Relaxed structures: CdSiCS

A uniaxial stress strained CdSiCS along [0001]. Positive strain is tensile. Indices refer to the conventional cell of the ordered crystal (P3m1). The atoms and the rest of the lattice relaxed, so that the only stress is the imposed one.

CdSiCS (P3m1), relaxed in PBEsol (GPAW):
{"group": "P3m1", "cell": {"a": 3.333, "c": 6.408}, "sites": [["C", "1a", 0, 0, 0.9025], ["Cd", "1a", 0, 0, 0.5595], ["S", "1c", "2/3", "1/3", 0.3136], ["Si", "1c", "2/3", "1/3", 0.9744]]}

CdSiCS (P3m1), -0.5% uniaxial strain along [0001], relaxed in PBEsol (GPAW):
{"group": "P3m1", "cell": {"a": 3.337, "c": 6.376}, "sites": [["C", "1a", 0, 0, 0.9027], ["Cd", "1a", 0, 0, 0.5592], ["S", "1c", "2/3", "1/3", 0.3141], ["Si", "1c", "2/3", "1/3", 0.974]]}

CdSiCS (P3m1), -1% uniaxial strain along [0001], relaxed in PBEsol (GPAW):
{"group": "P3m1", "cell": {"a": 3.34, "c": 6.344}, "sites": [["C", "1a", 0, 0, 0.9029], ["Cd", "1a", 0, 0, 0.5589], ["S", "1c", "2/3", "1/3", 0.3145], ["Si", "1c", "2/3", "1/3", 0.9736]]}

CdSiCS (P3m1), -1.5% uniaxial strain along [0001], relaxed in PBEsol (GPAW):
{"group": "P3m1", "cell": {"a": 3.344, "c": 6.312}, "sites": [["C", "1a", 0, 0, 0.9032], ["Cd", "1a", 0, 0, 0.5585], ["S", "1c", "2/3", "1/3", 0.315], ["Si", "1c", "2/3", "1/3", 0.9732]]}

CdSiCS (P3m1), -1.5% uniaxial strain along [0001], other dimensions held, relaxed in PBEsol (GPAW):
{"group": "P3m1", "cell": {"a": 3.333, "c": 6.312}, "sites": [["C", "1a", 0, 0, 0.9032], ["Cd", "1a", 0, 0, 0.5589], ["S", "1c", "2/3", "1/3", 0.3146], ["Si", "1c", "2/3", "1/3", 0.9733]]}
